Relaxed structures from a DFT study of interstitial Cl in Sc2O3 (Ia-3)

They can include metastable forms and reference structures, such as a clean host or a free molecule. Learned potentials proposed many of the starting structures, and made any amorphous part.

A periodic cell (ClO96Sc64, charge +1), relaxed in r2SCAN:
161
Lattice="-9.8336 -9.8336 0 -9.8336 0 -9.8336 0 -9.8336 -9.8336" pbc="T T T"
O -11.23 -11.132 -18.745
O -13.829 -13.364 -18.378
O -16.035 -15.698 -18.305
Sc -12.643 -14.758 -17.209
Sc -11.945 -9.838 -17.214
Sc -14.739 -12.287 -16.862
Sc -9.822 -7.405 -16.889
O -16.015 -13.823 -16.176
O -15.692 -18.273 -16.057
O -13.801 -16.153 -16.053
O -13.465 -10.772 -16.148
O -8.546 -8.912 -16.147
O -10.774 -11.228 -16.045
O -18.252 -16.073 -15.754
O -13.344 -13.459 -15.703
O -11.228 -8.553 -15.705
Sc -12.286 -16.86 -14.751
Sc -14.717 -14.749 -14.77
Sc -17.159 -12.689 -14.822
Sc -12.286 -11.94 -14.751
Sc -9.834 -9.834 -14.753
Sc -4.942 -9.828 -14.756
Sc -7.381 -7.734 -14.768
Sc -9.834 -14.742 -14.741
Sc -14.741 -9.833 -14.74
O -13.444 -18.309 -13.814
O -16.112 -16.055 -13.844
O -11.227 -13.458 -13.811
O -8.442 -11.117 -13.806
O -13.352 -8.541 -13.814
O -10.771 -16.153 -13.468
O -18.207 -14.049 -13.507
O -15.647 -13.358 -13.476
O -13.8 -11.22 -13.464
O -8.902 -8.425 -13.47
O -10.772 -6.313 -13.484
O -13.455 -15.668 -13.365
O -11.118 -10.766 -13.363
O -6.223 -8.894 -13.358
O -8.548 -13.807 -13.349
Sc -14.79 -17.163 -12.672
Sc -9.839 -12.282 -12.641
Sc -19.197 -12.697 -12.501
Sc -16.747 -14.808 -12.291
Sc -11.94 -14.744 -12.291
Sc -12.627 -9.829 -12.293
Sc -7.745 -9.819 -12.29
Sc -11.925 -4.911 -12.323
Sc -3.084 -9.65 -12.196
Sc -9.86 -17.231 -11.96
Sc -9.83 -7.356 -11.951
Sc -14.726 -12.283 -11.946
Sc -4.946 -12.268 -11.918
O -8.551 -15.72 -11.252
O -11.214 -18.675 -11.221
O -13.458 -13.813 -11.215
O -15.996 -10.765 -11.217
O -6.242 -10.746 -11.211
O -11.111 -8.879 -11.227
O -8.539 -5.79 -11.223
O -10.769 -13.355 -11.124
O -18.586 -11.324 -11.086
O -8.917 -11.209 -11.114
O -13.796 -8.432 -11.122
O -4.08 -8.35 -11.055
O -5.848 -6.309 -11.104
O -10.735 -3.531 -11.094
O -11.232 -16.029 -10.771
O -16.137 -13.461 -10.786
O -6.314 -13.46 -10.768
O -13.33 -11.117 -10.774
O -8.443 -8.51 -10.771
O -11.225 -6.189 -10.786
O -3.657 -11.091 -10.657
Sc -7.379 -16.881 -9.86
Sc -9.834 -14.759 -9.85
Sc -14.739 -14.736 -9.813
Sc -12.281 -12.639 -9.833
Sc -17.146 -11.959 -9.775
Sc -7.396 -11.936 -9.839
Sc -14.727 -9.827 -9.837
Sc -9.835 -9.817 -9.825
Sc -4.985 -9.814 -9.77
Sc -12.283 -7.718 -9.836
Sc -2.459 -7.698 -9.798
Sc -7.382 -7.001 -9.822
Sc -9.842 -4.949 -9.773
Sc -12.344 -2.803 -9.796
O -8.446 -13.467 -8.92
O -11.23 -11.114 -8.881
O -16.143 -8.551 -8.913
O -6.351 -8.516 -8.851
O -13.352 -6.201 -8.906
O -3.528 -6.187 -8.876
O -8.432 -3.64 -8.876
O -8.891 -16.161 -8.578
O -0.929 -8.47 -8.566
O -13.809 -13.344 -8.53
O -15.653 -11.211 -8.52
O -5.881 -11.227 -8.524
O -10.771 -8.427 -8.534
O -8.895 -6.312 -8.527
O -11.123 -13.816 -8.443
O -8.551 -10.77 -8.43
O -13.45 -8.892 -8.431
O -3.641 -8.868 -8.411
O -6.206 -5.835 -8.434
O -11.134 -3.972 -8.432
O -8.548 -0.936 -8.447
Sc -9.833 -12.303 -7.737
Sc -14.75 -7.376 -7.743
Sc -4.928 -7.354 -7.7
Sc -9.827 -2.457 -7.723
Sc -7.715 -14.768 -7.419
Sc -16.86 -9.827 -7.384
Sc -11.937 -9.83 -7.368
Sc -7.019 -9.835 -7.371
Sc -2.808 -4.915 -7.377
Sc -7.718 -4.912 -7.349
Sc -9.837 -7.362 -7.014
Sc -4.914 -2.453 -7.007
O -1.287 -5.887 -6.352
O -13.45 -10.779 -6.287
O -8.52 -8.878 -6.33
O -11.119 -5.856 -6.31
O -6.197 -3.97 -6.298
O -8.869 -13.374 -6.247
O -10.768 -11.257 -6.185
O -5.849 -8.439 -6.185
O -3.98 -6.295 -6.193
O -8.892 -3.519 -6.195
O -6.314 -1.283 -5.856
O -6.318 -11.121 -5.839
O -11.198 -8.556 -5.843
O -8.438 -6.204 -5.837
O -3.504 -3.625 -5.83
Sc -9.827 -14.796 -5.003
Sc -9.721 -9.845 -5.018
Sc -12.307 -11.97 -4.943
Sc -7.355 -7.715 -4.901
Sc -2.456 -7.034 -4.929
Sc -4.921 -4.914 -4.9
Sc -7.376 -2.8 -4.902
O -6.3 -6.203 -3.974
O -1.241 -3.638 -4.011
O -8.514 -11.248 -3.931
O -11.363 -10.258 -3.721
O -8.876 -8.493 -3.646
O -5.857 -3.519 -3.618
O -4.01 -1.356 -3.598
O -6.202 -8.904 -3.509
O -3.616 -5.847 -3.52
Sc -4.905 -7.377 -2.807
Sc -7.03 -4.915 -2.456
Sc -7.711 -9.868 -2.446
Cl -1.403 -1.518 -2.444
O -3.606 -3.944 -1.405
O -5.853 -6.311 -1.299
O -8.47 -8.586 -0.962
Sc -4.914 -4.925 -0.019
Sc -0.019 -0.034 -0.026

A periodic cell (ClO96Sc64, charge +3), relaxed in r2SCAN:
161
Lattice="-9.8336 -9.8336 0 -9.8336 0 -9.8336 0 -9.8336 -9.8336" pbc="T T T"
Sc -14.765 -14.765 -19.662
Cl -18.972 -19.091 -19.139
O -11.25 -11.178 -18.698
O -16.025 -15.677 -18.254
O -13.872 -13.401 -18.33
Sc -12.658 -14.775 -17.16
Sc -11.949 -9.8 -17.187
Sc -14.746 -12.271 -16.828
Sc -9.839 -7.353 -16.823
O -8.523 -8.926 -16.168
O -16.025 -13.814 -16.148
O -13.443 -10.757 -16.135
O -15.667 -18.255 -16.032
O -13.808 -16.138 -16.029
O -10.753 -11.208 -16.047
O -18.267 -16.048 -15.691
O -13.341 -13.45 -15.673
O -11.207 -8.544 -15.652
Sc -12.289 -16.825 -14.753
Sc -17.162 -12.67 -14.794
Sc -4.934 -9.832 -14.76
Sc -9.827 -4.957 -14.781
Sc -14.734 -14.735 -14.74
Sc -9.819 -14.73 -14.734
Sc -12.273 -11.928 -14.734
Sc -14.722 -9.817 -14.749
Sc -9.816 -9.832 -14.731
Sc -7.378 -7.72 -14.733
O -13.404 -18.33 -13.877
O -16.139 -16.032 -13.82
O -11.21 -13.45 -13.801
O -8.418 -11.115 -13.789
O -13.349 -8.531 -13.795
O -10.762 -16.137 -13.455
O -15.67 -13.347 -13.459
O -13.788 -11.212 -13.458
O -8.882 -8.425 -13.456
O -18.328 -13.885 -13.414
O -6.202 -8.887 -13.357
O -10.771 -6.3 -13.449
O -13.452 -15.672 -13.348
O -8.534 -13.814 -13.335
O -11.099 -10.763 -13.343
Sc -14.778 -17.169 -12.653
Sc -9.816 -12.276 -12.617
Sc -2.955 -9.727 -12.405
Sc -16.824 -14.761 -12.298
Sc -11.942 -14.714 -12.282
Sc -12.615 -9.816 -12.28
Sc -7.704 -9.822 -12.272
Sc -11.952 -4.905 -12.304
Sc -9.895 -17.161 -11.975
Sc -14.697 -12.289 -11.955
Sc -4.912 -12.305 -11.948
Sc -9.818 -7.353 -11.934
O -11.184 -18.686 -11.281
O -8.53 -15.783 -11.22
O -13.447 -13.799 -11.212
O -18.682 -11.298 -11.217
O -16.014 -10.775 -11.239
O -6.14 -10.78 -11.224
O -11.104 -8.854 -11.21
O -8.537 -5.805 -11.211
O -10.753 -13.347 -11.104
O -8.864 -11.207 -11.099
O -13.798 -8.43 -11.105
O -4.021 -8.432 -11.14
O -5.853 -6.296 -11.115
O -10.794 -3.293 -11.091
O -11.233 -16.024 -10.775
O -16.124 -13.463 -10.781
O -6.308 -13.466 -10.766
O -13.335 -11.108 -10.762
O -3.288 -11.089 -10.788
O -8.426 -8.519 -10.764
O -11.216 -6.124 -10.762
Sc -17.134 -11.986 -9.909
Sc -7.294 -16.772 -9.769
Sc -14.734 -14.743 -9.819
Sc -9.836 -14.747 -9.818
Sc -12.271 -12.626 -9.813
Sc -7.36 -11.939 -9.815
Sc -14.72 -9.826 -9.835
Sc -9.814 -9.816 -9.813
Sc -4.918 -9.811 -9.806
Sc -12.267 -7.704 -9.822
Sc -2.504 -7.69 -9.836
Sc -7.37 -7.002 -9.821
Sc -9.807 -4.887 -9.833
Sc -12.419 -2.934 -9.734
O -8.436 -13.459 -8.891
O -11.214 -11.107 -8.855
O -16.123 -8.522 -8.892
O -6.309 -8.538 -8.889
O -13.348 -6.2 -8.884
O -3.538 -6.19 -8.888
O -8.46 -3.519 -8.86
O -8.504 -0.762 -8.577
O -8.881 -16.146 -8.538
O -13.807 -13.342 -8.535
O -15.739 -11.224 -8.54
O -5.829 -11.214 -8.534
O -10.759 -8.42 -8.521
O -1.099 -8.3 -8.462
O -8.906 -6.248 -8.541
O -11.112 -13.809 -8.428
O -8.532 -10.766 -8.415
O -13.447 -8.891 -8.429
O -3.653 -8.891 -8.438
O -6.211 -5.832 -8.431
O -11.139 -4.001 -8.413
Sc -9.826 -12.281 -7.705
Sc -14.709 -7.366 -7.723
Sc -4.928 -7.359 -7.708
Sc -9.917 -2.526 -7.689
Sc -7.729 -14.736 -7.367
Sc -11.932 -9.822 -7.352
Sc -7.021 -9.824 -7.355
Sc -7.717 -4.894 -7.354
Sc -2.805 -4.911 -7.368
Sc -16.745 -9.773 -7.302
Sc -9.823 -7.355 -7.009
Sc -4.912 -2.462 -7.023
O -13.461 -10.772 -6.304
O -8.552 -8.892 -6.256
O -1.287 -5.854 -6.304
O -11.113 -5.844 -6.291
O -6.203 -3.963 -6.29
O -8.889 -13.364 -6.207
O -5.86 -8.424 -6.189
O -3.972 -6.301 -6.193
O -8.901 -3.507 -6.189
O -10.772 -11.22 -6.125
O -6.29 -11.115 -5.844
O -11.214 -8.532 -5.814
O -8.424 -6.192 -5.845
O -3.517 -3.616 -5.838
O -6.308 -1.279 -5.848
Sc -12.31 -11.954 -4.904
Sc -9.838 -9.807 -4.894
Sc -7.36 -7.712 -4.898
Sc -2.454 -7.023 -4.903
Sc -4.916 -4.919 -4.913
Sc -7.368 -2.801 -4.888
O -8.428 -11.154 -4.037
O -6.298 -6.203 -3.958
O -1.372 -3.645 -3.993
O -5.84 -3.518 -3.608
O -3.99 -1.369 -3.634
O -6.189 -8.9 -3.521
O -8.862 -8.473 -3.532
O -3.617 -5.836 -3.504
O -11.09 -10.795 -3.287
Sc -9.738 -12.43 -2.961
Sc -4.896 -7.374 -2.798
Sc -7.668 -9.938 -2.567
Sc -7.024 -4.922 -2.452
O -3.638 -3.983 -1.364
O -5.842 -6.309 -1.272
Sc -0.912 -0.912 -0.929
O -8.361 -8.662 -0.83

A periodic cell (ClO96Sc64, atomic moments summing to 0.9 μB), relaxed in r2SCAN:
161
Lattice="-9.8336 -9.8336 0 -9.8336 0 -9.8336 0 -9.8336 -9.8336" pbc="T T T"
Sc -19.59 -19.607 -19.601
O -11.204 -11.101 -18.721
O -13.803 -13.333 -18.38
O -16.077 -15.603 -18.335
Cl -17.574 -18.126 -18.111
Sc -12.671 -14.756 -17.216
Sc -11.938 -9.837 -17.19
Sc -14.766 -12.291 -16.855
Sc -9.828 -7.361 -16.842
O -15.675 -18.405 -16.076
O -13.856 -16.168 -16.065
O -16.061 -13.806 -16.146
O -13.474 -10.778 -16.143
O -10.806 -11.243 -16.002
O -8.565 -9.067 -15.895
O -18.261 -16.082 -15.698
O -13.378 -13.476 -15.69
O -11.226 -8.537 -15.674
Sc -12.308 -16.853 -14.769
Sc -14.782 -14.764 -14.767
Sc -9.86 -14.76 -14.763
Sc -17.211 -12.64 -14.747
Sc -12.325 -11.963 -14.742
Sc -9.908 -9.842 -14.652
Sc -7.372 -7.773 -14.724
Sc -9.814 -4.924 -14.738
O -13.326 -18.373 -13.785
O -16.153 -16.058 -13.804
O -11.238 -13.475 -13.826
O -8.451 -11.145 -13.794
O -13.348 -8.546 -13.821
O -10.799 -16.146 -13.486
O -15.693 -13.372 -13.461
O -13.841 -11.225 -13.464
O -13.48 -15.687 -13.378
O -8.566 -13.821 -13.369
O -6.183 -8.901 -13.352
O -8.893 -8.44 -13.397
O -10.758 -6.307 -13.449
O -18.37 -13.812 -13.347
O -11.161 -10.818 -13.308
Sc -14.74 -17.207 -12.63
Sc -9.846 -12.298 -12.64
Sc -16.857 -14.761 -12.284
Sc -11.971 -14.747 -12.311
Sc -12.648 -9.833 -12.297
Sc -7.721 -9.837 -12.279
Sc -2.772 -9.828 -12.26
Sc -11.924 -4.905 -12.285
Sc -9.855 -17.198 -11.968
Sc -14.761 -12.312 -11.95
Sc -4.896 -12.265 -11.934
Sc -9.831 -7.373 -11.914
O -8.583 -15.593 -11.308
O -11.092 -18.733 -11.183
O -13.483 -13.825 -11.223
O -16.019 -10.801 -11.192
O -6.187 -10.746 -11.225
O -11.121 -8.893 -11.225
O -8.542 -5.858 -11.215
O -10.831 -13.314 -11.146
O -18.707 -11.188 -11.073
O -8.898 -11.223 -11.124
O -13.767 -8.445 -11.139
O -3.954 -8.427 -11.109
O -5.85 -6.317 -11.115
O -10.747 -3.514 -11.109
O -11.248 -16.022 -10.801
O -16.154 -13.469 -10.757
O -6.306 -13.417 -10.781
O -13.332 -11.14 -10.799
O -3.51 -11.104 -10.752
O -11.235 -6.198 -10.759
O -8.436 -8.549 -10.746
Sc -7.379 -16.633 -10.029
Sc -9.878 -14.676 -9.862
Sc -4.899 -14.698 -9.845
Sc -12.302 -12.638 -9.83
Sc -17.212 -11.951 -9.798
Sc -7.372 -11.908 -9.834
Sc -14.663 -9.924 -9.827
Sc -9.84 -9.828 -9.832
Sc -4.904 -9.819 -9.822
Sc -12.294 -7.72 -9.826
Sc -2.438 -7.715 -9.82
Sc -7.372 -7.03 -9.823
Sc -9.83 -4.923 -9.822
Sc -4.922 -4.924 -9.826
Sc -12.268 -2.787 -9.829
O -15.719 -8.205 -9.585
O -8.454 -13.397 -8.915
O -11.238 -11.109 -8.889
O -6.297 -8.539 -8.89
O -13.386 -6.203 -8.9
O -3.512 -6.196 -8.889
O -8.444 -3.664 -8.889
O -9.077 -15.932 -8.541
O -13.831 -13.349 -8.54
O -5.852 -11.215 -8.54
O -15.712 -11.144 -8.451
O -10.779 -8.433 -8.541
O -0.944 -8.429 -8.514
O -8.893 -6.327 -8.539
O -11.146 -13.768 -8.439
O -8.551 -10.744 -8.437
O -13.458 -8.9 -8.407
O -3.618 -8.89 -8.428
O -6.201 -5.862 -8.431
O -11.144 -3.998 -8.443
O -8.563 -1.085 -8.341
Sc -14.786 -7.377 -7.765
Sc -9.834 -12.268 -7.723
Sc -4.904 -7.375 -7.721
Sc -9.884 -2.501 -7.694
Sc -7.773 -14.725 -7.409
Sc -11.932 -9.826 -7.359
Sc -7.022 -9.823 -7.376
Sc -7.723 -4.931 -7.373
Sc -2.789 -4.922 -7.376
Sc -9.836 -7.38 -7.021
Sc -4.863 -2.491 -6.986
Sc -7.13 -0.339 -7.037
O -13.429 -10.79 -6.291
O -8.54 -8.89 -6.316
O -11.144 -5.856 -6.328
O -1.277 -5.849 -6.299
O -6.196 -4 -6.308
O -8.905 -13.357 -6.2
O -10.752 -11.217 -6.191
O -5.85 -8.434 -6.205
O -3.961 -6.311 -6.203
O -8.89 -3.531 -6.199
O -6.32 -11.116 -5.852
O -11.223 -8.541 -5.843
O -8.454 -6.207 -5.85
O -3.492 -3.639 -5.846
O -6.197 -1.414 -5.661
Sc -12.253 -11.943 -4.896
Sc -14.679 -9.829 -4.884
Sc -9.811 -9.828 -4.91
Sc -4.921 -9.831 -4.921
Sc -7.373 -7.722 -4.921
Sc -2.446 -7.016 -4.908
Sc -4.898 -4.929 -4.918
Sc -7.39 -2.876 -4.869
O -8.419 -11.117 -3.951
O -6.299 -6.2 -4.01
O -1.362 -3.625 -3.964
O -8.896 -8.429 -3.653
O -5.827 -3.523 -3.622
O -3.922 -1.394 -3.601
O -11.09 -10.765 -3.504
O -6.191 -8.882 -3.514
O -3.608 -5.849 -3.522
Sc -9.806 -12.277 -2.78
Sc -4.896 -7.368 -2.816
Sc -6.996 -4.856 -2.511
Sc -7.699 -9.811 -2.441
O -5.809 -6.173 -1.392
O -3.603 -3.944 -1.398
O -8.436 -8.461 -1.054

A periodic cell (ClO96Sc64, charge +2, atomic moments summing to 0.9 μB), relaxed in r2SCAN:
161
Lattice="-9.8336 -9.8336 0 -9.8336 0 -9.8336 0 -9.8336 -9.8336" pbc="T T T"
O -11.274 -11.219 -18.684
O -16.027 -15.68 -18.259
O -13.87 -13.408 -18.337
Sc -12.664 -14.788 -17.164
Sc -11.933 -9.829 -17.192
Sc -9.82 -7.383 -16.854
Sc -14.741 -12.281 -16.83
O -16.025 -13.817 -16.14
O -13.448 -10.764 -16.132
O -8.518 -8.9 -16.131
O -15.673 -18.262 -16.028
O -13.81 -16.148 -16.021
O -10.779 -11.239 -16.02
O -18.26 -16.048 -15.696
O -13.345 -13.46 -15.67
O -11.206 -8.56 -15.666
Sc -17.168 -12.668 -14.782
Sc -14.726 -9.826 -14.751
Sc -4.934 -9.832 -14.764
Sc -9.824 -4.968 -14.79
Sc -12.283 -16.837 -14.742
Sc -9.819 -14.757 -14.721
Sc -14.74 -14.743 -14.734
Sc -12.285 -11.941 -14.723
Sc -9.815 -9.844 -14.736
Sc -7.38 -7.721 -14.731
O -13.398 -18.343 -13.864
O -16.142 -16.032 -13.806
O -11.212 -13.462 -13.795
O -8.421 -11.123 -13.795
O -13.348 -8.538 -13.802
O -10.77 -6.314 -13.46
O -10.765 -16.144 -13.445
O -18.335 -13.89 -13.413
O -15.673 -13.351 -13.448
O -13.801 -11.216 -13.448
O -6.201 -8.892 -13.353
O -8.886 -8.44 -13.449
O -13.455 -15.679 -13.343
O -8.529 -13.812 -13.342
O -11.103 -10.77 -13.336
Sc -14.774 -17.178 -12.647
Sc -9.817 -12.286 -12.621
Sc -2.935 -9.751 -12.393
Sc -16.831 -14.755 -12.284
Sc -11.943 -14.728 -12.275
Sc -12.62 -9.823 -12.28
Sc -7.704 -9.832 -12.276
Sc -11.945 -4.915 -12.307
Sc -9.859 -17.175 -11.947
Sc -14.723 -12.282 -11.936
Sc -4.904 -12.307 -11.946
Sc -9.821 -7.368 -11.938
O -11.183 -18.694 -11.28
O -8.538 -15.702 -11.22
O -13.456 -13.802 -11.21
O -18.667 -11.35 -11.214
O -16.035 -10.773 -11.213
O -6.141 -10.782 -11.224
O -11.104 -8.873 -11.21
O -8.538 -5.831 -11.218
O -10.763 -13.345 -11.102
O -8.863 -11.22 -11.104
O -13.794 -8.432 -11.112
O -4.014 -8.439 -11.137
O -5.851 -6.297 -11.113
O -10.787 -3.337 -11.095
O -11.225 -16.029 -10.768
O -16.134 -13.457 -10.751
O -6.302 -13.465 -10.77
O -13.339 -11.111 -10.761
O -3.315 -11.098 -10.779
O -8.426 -8.535 -10.765
O -11.223 -6.154 -10.776
Sc -7.325 -16.789 -9.8
Sc -9.832 -14.742 -9.817
Sc -12.278 -12.629 -9.813
Sc -17.165 -11.996 -9.836
Sc -7.356 -11.944 -9.819
Sc -14.727 -9.823 -9.831
Sc -9.816 -9.828 -9.818
Sc -4.903 -9.827 -9.811
Sc -12.27 -7.716 -9.822
Sc -2.487 -7.697 -9.838
Sc -7.366 -7.022 -9.824
Sc -14.771 -4.943 -9.828
Sc -9.813 -4.915 -9.83
Sc -4.903 -4.915 -9.815
Sc -12.405 -2.951 -9.752
Cl -18.656 -9.477 -9.308
O -8.432 -13.457 -8.888
O -11.212 -11.114 -8.861
O -6.298 -8.55 -8.893
O -16.086 -8.509 -8.899
O -13.352 -6.212 -8.886
O -3.531 -6.197 -8.888
O -8.461 -3.617 -8.873
O -8.882 -16.142 -8.543
O -13.808 -13.349 -8.531
O -15.718 -11.213 -8.537
O -5.827 -11.224 -8.536
O -10.759 -8.435 -8.525
O -1.088 -8.332 -8.476
O -8.897 -6.297 -8.542
O -11.114 -13.805 -8.424
O -8.529 -10.773 -8.424
O -13.439 -8.899 -8.428
O -3.637 -8.899 -8.433
O -6.205 -5.853 -8.429
O -11.156 -4.049 -8.434
O -8.576 -1.047 -8.189
Sc -9.822 -12.286 -7.706
Sc -14.718 -7.376 -7.724
Sc -4.918 -7.372 -7.713
Sc -9.92 -2.571 -7.651
Sc -7.722 -14.745 -7.37
Sc -11.931 -9.83 -7.353
Sc -7.017 -9.834 -7.362
Sc -7.717 -4.928 -7.357
Sc -2.798 -4.919 -7.368
Sc -16.776 -9.79 -7.308
Sc -9.826 -7.373 -7.01
Sc -4.912 -2.463 -7.021
O -13.458 -10.778 -6.302
O -8.547 -8.905 -6.282
O -11.117 -5.854 -6.286
O -1.28 -5.873 -6.317
O -6.201 -3.971 -6.299
O -8.888 -13.366 -6.206
O -5.854 -8.435 -6.197
O -3.969 -6.308 -6.198
O -8.896 -3.549 -6.178
O -10.771 -11.231 -6.136
O -6.291 -11.124 -5.848
O -11.218 -8.544 -5.819
O -8.43 -6.214 -5.845
O -3.514 -3.622 -5.841
O -6.3 -1.282 -5.846
Sc -12.301 -11.955 -4.903
Sc -9.827 -9.819 -4.896
Sc -7.363 -7.725 -4.91
Sc -2.449 -7.035 -4.917
Sc -4.913 -4.925 -4.918
Sc -7.37 -2.808 -4.902
O -8.425 -11.151 -4.024
O -6.297 -6.208 -3.968
O -1.375 -3.655 -4.001
O -8.88 -8.458 -3.595
O -5.837 -3.518 -3.617
O -3.986 -1.377 -3.635
O -6.191 -8.905 -3.523
O -3.615 -5.848 -3.515
O -11.083 -10.795 -3.311
Sc -9.749 -12.428 -2.953
Sc -4.899 -7.377 -2.801
Sc -7.679 -9.89 -2.532
Sc -7.017 -4.917 -2.458
O -3.639 -3.998 -1.376
O -5.847 -6.308 -1.283
O -8.375 -8.498 -1
Sc -0.83 -0.852 -0.837

A periodic cell (ClO96Sc64, charge -1), relaxed in r2SCAN:
161
Lattice="-9.8336 -9.8336 0 -9.8336 0 -9.8336 0 -9.8336 -9.8336" pbc="T T T"
O -11.228 -11.059 -18.804
O -13.821 -13.37 -18.371
O -16.043 -15.691 -18.273
Sc -12.61 -14.762 -17.201
Sc -11.997 -9.799 -17.206
Sc -14.76 -12.307 -16.862
Sc -9.86 -7.357 -16.876
O -8.424 -11.261 -16.194
O -13.518 -10.78 -16.153
O -8.533 -8.727 -16.202
O -16.053 -13.815 -16.146
O -10.96 -11.223 -16.128
O -15.697 -18.314 -16.033
O -13.857 -16.158 -16.042
O -18.284 -15.992 -15.681
O -13.366 -13.489 -15.693
O -11.214 -8.564 -15.72
Sc -9.659 -10.024 -14.951
Sc -12.378 -16.903 -14.767
Sc -14.771 -14.759 -14.757
Sc -17.222 -12.65 -14.761
Sc -12.284 -11.995 -14.758
Sc -14.744 -9.863 -14.754
Sc -7.394 -7.712 -14.759
O -13.36 -18.385 -13.767
O -16.172 -16.034 -13.806
O -13.351 -8.568 -13.819
O -11.248 -13.592 -13.738
O -8.404 -11.169 -13.637
O -15.7 -13.352 -13.466
O -13.801 -11.254 -13.471
O -8.89 -8.486 -13.5
O -10.781 -6.321 -13.475
O -13.519 -15.693 -13.351
O -8.547 -13.865 -13.359
O -18.391 -13.812 -13.364
O -11.089 -10.851 -13.411
O -10.94 -16.327 -13.342
O -6.208 -8.89 -13.348
Sc -14.785 -17.216 -12.631
Sc -9.848 -12.339 -12.616
Sc -16.875 -14.749 -12.3
Sc -12.605 -9.866 -12.324
Sc -2.83 -9.851 -12.281
Sc -7.735 -9.828 -12.278
Sc -11.948 -4.929 -12.299
Sc -12.019 -14.781 -12.235
Sc -9.834 -7.399 -11.983
Sc -9.837 -17.236 -11.881
Sc -14.752 -12.288 -11.949
Sc -4.925 -12.3 -11.945
O -11.166 -18.697 -11.262
O -8.559 -15.682 -11.246
O -13.493 -13.817 -11.21
O -18.743 -11.225 -11.196
O -16.032 -10.768 -11.245
O -6.217 -10.782 -11.22
O -11.117 -8.911 -11.246
O -8.556 -5.863 -11.238
O -10.804 -13.369 -11.09
O -8.925 -11.25 -11.074
O -13.8 -8.46 -11.135
O -4.013 -8.449 -11.114
O -5.871 -6.31 -11.117
O -10.773 -3.522 -11.139
O -16.154 -13.463 -10.785
O -6.308 -13.47 -10.761
O -13.352 -11.131 -10.785
O -3.544 -11.128 -10.757
O -8.458 -8.546 -10.773
O -11.224 -6.212 -10.783
O -11.236 -16.037 -10.718
Sc -17.198 -11.908 -9.881
Sc -7.4 -7.041 -9.862
Sc -7.36 -16.874 -9.824
Sc -9.837 -14.752 -9.824
Sc -12.304 -12.641 -9.817
Sc -7.388 -11.952 -9.833
Sc -14.763 -9.829 -9.814
Sc -9.84 -9.846 -9.837
Sc -4.942 -9.849 -9.838
Sc -12.297 -7.732 -9.848
Sc -2.494 -7.72 -9.834
Sc -14.743 -4.929 -9.82
Sc -9.854 -4.884 -9.829
Sc -4.936 -4.908 -9.836
Sc -12.294 -2.823 -9.828
O -8.447 -13.466 -8.893
O -11.234 -11.128 -8.895
O -6.341 -8.553 -8.898
O -16.129 -8.541 -8.924
O -13.352 -6.222 -8.886
O -3.554 -6.206 -8.9
O -8.424 -3.566 -8.861
O -8.488 -0.731 -8.732
O -8.894 -16.142 -8.559
O -10.774 -8.438 -8.554
O -0.978 -8.411 -8.576
O -8.905 -6.31 -8.552
O -13.824 -13.37 -8.543
O -15.703 -11.248 -8.521
O -5.87 -11.239 -8.542
O -6.212 -5.88 -8.458
O -11.157 -3.985 -8.497
O -11.136 -13.817 -8.422
O -8.554 -10.776 -8.432
O -13.458 -8.909 -8.445
O -3.672 -8.89 -8.446
Sc -9.736 -2.118 -7.852
Sc -9.839 -12.299 -7.726
Sc -14.783 -7.413 -7.732
Sc -4.93 -7.395 -7.729
Sc -7.733 -14.757 -7.377
Sc -7.034 -9.852 -7.375
Sc -11.934 -9.845 -7.382
Sc -7.685 -5 -7.438
Sc -2.833 -4.927 -7.371
Sc -16.946 -9.969 -7.263
Sc -9.856 -7.396 -7.02
Sc -4.899 -2.451 -7.006
O -13.407 -10.775 -6.316
O -8.554 -8.912 -6.315
O -1.316 -5.847 -6.306
O -6.299 -3.967 -6.318
O -8.906 -13.352 -6.21
O -10.757 -11.239 -6.201
O -5.852 -8.461 -6.212
O -4.003 -6.322 -6.21
O -11.155 -5.956 -6.225
Cl -9.447 -3.741 -6.215
O -6.328 -11.133 -5.853
O -11.248 -8.578 -5.854
O -3.551 -3.641 -5.852
O -8.426 -6.262 -5.835
O -6.067 -1.337 -5.715
Sc -7.398 -2.666 -4.972
Sc -12.294 -11.946 -4.917
Sc -14.707 -9.81 -4.905
Sc -9.848 -9.834 -4.918
Sc -7.352 -7.764 -4.922
Sc -2.452 -7.057 -4.932
Sc -4.954 -4.914 -4.912
Sc -0.013 -4.919 -4.927
Sc -9.833 -5.283 -4.577
O -8.445 -11.115 -4.007
O -6.315 -6.224 -3.976
O -1.412 -3.637 -3.987
O -8.901 -8.411 -3.638
O -5.853 -3.526 -3.625
O -3.951 -1.404 -3.61
O -11.128 -10.769 -3.522
O -6.198 -8.912 -3.528
O -3.637 -5.868 -3.535
Sc -9.844 -12.295 -2.834
Sc -4.907 -7.391 -2.81
Sc -7.727 -9.837 -2.485
Sc -7.004 -4.909 -2.46
O -3.627 -3.988 -1.391
O -5.848 -6.318 -1.29
O -8.435 -8.531 -0.985
Sc -9.87 -9.779 -0.101
